Relaxed structures: Bi2Sb2STe5

A uniaxial stress strained Bi2Sb2STe5 along [11-20]. Positive strain is tensile. Indices refer to the conventional cell of the ordered crystal (R3m). The atoms and the rest of the lattice relaxed, so that the only stress is the imposed one.

Bi2Sb2STe5 (R3m), relaxed in rev-vdW-DF2 (VASP):
{"group": "R3m", "cell": {"a": 4.31, "c": 59.791}, "sites": [["Bi", "3a", 0, 0, 0.3017], ["Bi", "3a", 0, 0, 0.7955], ["S", "3a", 0, 0, 0.1069], ["Sb", "3a", 0, 0, 0.1972], ["Sb", "3a", 0, 0, 0.7034], ["Te", "3a", 0, 0, 0.0028], ["Te", "3a", 0, 0, 0.3984], ["Te", "3a", 0, 0, 0.4968], ["Te", "3a", 0, 0, 0.6047], ["Te", "3a", 0, 0, 0.8926]]}

Bi2Sb2STe5 (R3m), relaxed in r2SCAN+D3(BJ) (VASP):
{"group": "R3m", "cell": {"a": 4.279, "c": 60.792}, "sites": [["Bi", "3a", 0, 0, 0.3023], ["Bi", "3a", 0, 0, 0.7962], ["S", "3a", 0, 0, 0.1084], ["Sb", "3a", 0, 0, 0.1966], ["Sb", "3a", 0, 0, 0.7025], ["Te", "3a", 0, 0, 0.0029], ["Te", "3a", 0, 0, 0.3968], ["Te", "3a", 0, 0, 0.4969], ["Te", "3a", 0, 0, 0.6062], ["Te", "3a", 0, 0, 0.8911]]}

Bi2Sb2STe5 (R3m), -1% uniaxial strain along [11-20], relaxed in HSE06+D3 (VASP):
{"group": "Cm", "cell": {"a": 7.388, "b": 4.21, "c": 20.561, "beta": 96.52}, "sites": [["Bi", "2a", 0.2947, 0.5, 0.3917], ["Bi", "2a", 0.3026, 0, 0.9056], ["S", "2a", 0.1091, 0, 0.3288], ["Sb", "2a", 0.1961, 0, 0.5912], ["Sb", "2a", 0.2027, 0.5, 0.1044], ["Te", "2a", 0.0031, 0, 0.0067], ["Te", "2a", 0.1069, 0.5, 0.8183], ["Te", "2a", 0.391, 0.5, 0.674], ["Te", "2a", 0.3962, 0, 0.1859], ["Te", "2a", 0.4976, 0, 0.4935]]}

Bi2Sb2STe5 (R3m), -1% uniaxial strain along [11-20], relaxed in rev-vdW-DF2 (VASP):
{"group": "Cm", "cell": {"a": 7.486, "b": 4.267, "c": 20.154, "beta": 96.75}, "sites": [["Bi", "2a", 0.2946, 0.5, 0.3867], ["Bi", "2a", 0.302, 0, 0.905], ["S", "2a", 0.1068, 0, 0.3207], ["Sb", "2a", 0.1969, 0, 0.5917], ["Sb", "2a", 0.2037, 0.5, 0.11], ["Te", "2a", 0.0031, 0, 0.0084], ["Te", "2a", 0.1051, 0.5, 0.8142], ["Te", "2a", 0.3924, 0.5, 0.6779], ["Te", "2a", 0.3986, 0, 0.195], ["Te", "2a", 0.4967, 0, 0.4904]]}

Bi2Sb2STe5 (R3m), -1% uniaxial strain along [11-20], relaxed in r2SCAN+D3(BJ) (VASP):
{"group": "Cm", "cell": {"a": 7.43, "b": 4.236, "c": 20.49, "beta": 96.57}, "sites": [["Bi", "2a", 0.2946, 0.5, 0.3888], ["Bi", "2a", 0.3029, 0, 0.9069], ["S", "2a", 0.1082, 0, 0.3252], ["Sb", "2a", 0.1959, 0, 0.5897], ["Sb", "2a", 0.2034, 0.5, 0.1074], ["Te", "2a", 0.0035, 0, 0.0087], ["Te", "2a", 0.107, 0.5, 0.8188], ["Te", "2a", 0.3907, 0.5, 0.6734], ["Te", "2a", 0.3972, 0, 0.1901], ["Te", "2a", 0.4967, 0, 0.491]]}

Bi2Sb2STe5 (R3m), +1% uniaxial strain along [11-20], relaxed in HSE06+D3 (VASP):
{"group": "Cm", "cell": {"a": 7.347, "b": 4.295, "c": 20.427, "beta": 97.25}, "sites": [["Bi", "2a", 0.2994, 0.5, 0.3913], ["Bi", "2a", 0.301, 0, 0.9055], ["S", "2a", 0.1099, 0, 0.3287], ["Sb", "2a", 0.1981, 0, 0.5912], ["Sb", "2a", 0.2005, 0.5, 0.1047], ["Te", "2a", 0.0014, 0, 0.0068], ["Te", "2a", 0.1051, 0.5, 0.8181], ["Te", "2a", 0.3918, 0.5, 0.6741], ["Te", "2a", 0.3947, 0, 0.1862], ["Te", "2a", 0.498, 0, 0.4933]]}

Bi2Sb2STe5 (R3m), +1% uniaxial strain along [11-20], relaxed in rev-vdW-DF2 (VASP):
{"group": "Cm", "cell": {"a": 7.445, "b": 4.354, "c": 20.022, "beta": 97.49}, "sites": [["Bi", "2a", 0.2963, 0.5, 0.3863], ["Bi", "2a", 0.3014, 0, 0.905], ["S", "2a", 0.1071, 0, 0.3207], ["Sb", "2a", 0.1974, 0, 0.5916], ["Sb", "2a", 0.2031, 0.5, 0.1103], ["Te", "2a", 0.0025, 0, 0.0085], ["Te", "2a", 0.1044, 0.5, 0.8141], ["Te", "2a", 0.3927, 0.5, 0.6779], ["Te", "2a", 0.3982, 0, 0.1953], ["Te", "2a", 0.4968, 0, 0.4902]]}

Bi2Sb2STe5 (R3m), +1% uniaxial strain along [11-20], relaxed in r2SCAN+D3(BJ) (VASP):
{"group": "Cm", "cell": {"a": 7.391, "b": 4.321, "c": 20.349, "beta": 97.33}, "sites": [["Bi", "2a", 0.2977, 0.5, 0.3884], ["Bi", "2a", 0.3017, 0, 0.9068], ["S", "2a", 0.1086, 0, 0.3252], ["Sb", "2a", 0.1973, 0, 0.5897], ["Sb", "2a", 0.2018, 0.5, 0.1078], ["Te", "2a", 0.0023, 0, 0.0087], ["Te", "2a", 0.1055, 0.5, 0.8186], ["Te", "2a", 0.3916, 0.5, 0.6735], ["Te", "2a", 0.3964, 0, 0.1905], ["Te", "2a", 0.4971, 0, 0.4907]]}

Bi2Sb2STe5 (R3m), +2% uniaxial strain along [11-20], relaxed in HSE06+D3 (VASP):
{"group": "Cm", "cell": {"a": 7.328, "b": 4.338, "c": 20.359, "beta": 97.62}, "sites": [["Bi", "2a", 0.3004, 0, 0.9053], ["Bi", "2a", 0.301, 0.5, 0.3912], ["S", "2a", 0.1099, 0, 0.3288], ["Sb", "2a", 0.199, 0, 0.5913], ["Sb", "2a", 0.1997, 0.5, 0.1048], ["Te", "2a", 0.0009, 0, 0.0067], ["Te", "2a", 0.1044, 0.5, 0.818], ["Te", "2a", 0.3922, 0.5, 0.6742], ["Te", "2a", 0.3943, 0, 0.1864], ["Te", "2a", 0.4981, 0, 0.4933]]}

Bi2Sb2STe5 (R3m), +2% uniaxial strain along [11-20], relaxed in rev-vdW-DF2 (VASP):
{"group": "Cm", "cell": {"a": 7.426, "b": 4.397, "c": 19.947, "beta": 97.89}, "sites": [["Bi", "2a", 0.297, 0.5, 0.3861], ["Bi", "2a", 0.301, 0, 0.9049], ["S", "2a", 0.1069, 0, 0.3206], ["Sb", "2a", 0.198, 0, 0.5917], ["Sb", "2a", 0.2028, 0.5, 0.1106], ["Te", "2a", 0.0022, 0, 0.0086], ["Te", "2a", 0.1038, 0.5, 0.814], ["Te", "2a", 0.3932, 0.5, 0.6779], ["Te", "2a", 0.3982, 0, 0.1957], ["Te", "2a", 0.4968, 0, 0.49]]}

Bi2Sb2STe5 (R3m), +2% uniaxial strain along [11-20], relaxed in r2SCAN+D3(BJ) (VASP):
{"group": "Cm", "cell": {"a": 7.371, "b": 4.364, "c": 20.278, "beta": 97.72}, "sites": [["Bi", "2a", 0.2989, 0.5, 0.3881], ["Bi", "2a", 0.3011, 0, 0.9067], ["S", "2a", 0.1086, 0, 0.3252], ["Sb", "2a", 0.198, 0, 0.5898], ["Sb", "2a", 0.2013, 0.5, 0.108], ["Te", "2a", 0.0018, 0, 0.0088], ["Te", "2a", 0.1048, 0.5, 0.8185], ["Te", "2a", 0.392, 0.5, 0.6736], ["Te", "2a", 0.3962, 0, 0.1907], ["Te", "2a", 0.4972, 0, 0.4907]]}

Bi2Sb2STe5 (R3m), +2% uniaxial strain along [11-20], other dimensions held, relaxed in HSE06+D3 (VASP):
{"group": "Cm", "cell": {"a": 7.366, "b": 4.338, "c": 20.489, "beta": 96.88}, "sites": [["Bi", "2a", 0.1971, 0, 0.6074], ["Bi", "2a", 0.1972, 0.5, 0.0946], ["S", "2a", 0.3851, 0.5, 0.6689], ["Sb", "2a", 0.3034, 0, 0.8967], ["Sb", "2a", 0.3037, 0.5, 0.4088], ["Te", "2a", 0.0009, 0.5, 0.506], ["Te", "2a", 0.1108, 0.5, 0.8159], ["Te", "2a", 0.1118, 0, 0.3267], ["Te", "2a", 0.3907, 0, 0.181], ["Te", "2a", 0.4993, 0.5, 0.9939]]}

Bi2Sb2STe5 (R3m), +2% uniaxial strain along [11-20], other dimensions held, relaxed in rev-vdW-DF2 (VASP):
{"group": "Cm", "cell": {"a": 7.466, "b": 4.397, "c": 20.084, "beta": 97.12}, "sites": [["Bi", "2a", 0.1979, 0.5, 0.0948], ["Bi", "2a", 0.2008, 0, 0.6131], ["S", "2a", 0.3889, 0.5, 0.6778], ["Sb", "2a", 0.3003, 0, 0.8904], ["Sb", "2a", 0.3034, 0.5, 0.4087], ["Te", "2a", 0.0021, 0.5, 0.5096], ["Te", "2a", 0.1063, 0.5, 0.806], ["Te", "2a", 0.1099, 0, 0.3231], ["Te", "2a", 0.3924, 0, 0.1848], ["Te", "2a", 0.4981, 0.5, 0.9917]]}

Bi2Sb2STe5 (R3m), +2% uniaxial strain along [11-20], other dimensions held, relaxed in r2SCAN+D3(BJ) (VASP):
{"group": "Cm", "cell": {"a": 7.411, "b": 4.364, "c": 20.417, "beta": 96.95}, "sites": [["Bi", "2a", 0.1958, 0.5, 0.0927], ["Bi", "2a", 0.2004, 0, 0.6111], ["S", "2a", 0.3878, 0.5, 0.6733], ["Sb", "2a", 0.3007, 0, 0.8929], ["Sb", "2a", 0.3054, 0.5, 0.4108], ["Te", "2a", 0.0027, 0.5, 0.5092], ["Te", "2a", 0.1076, 0.5, 0.8109], ["Te", "2a", 0.1127, 0, 0.3278], ["Te", "2a", 0.3895, 0, 0.18], ["Te", "2a", 0.4972, 0.5, 0.9913]]}
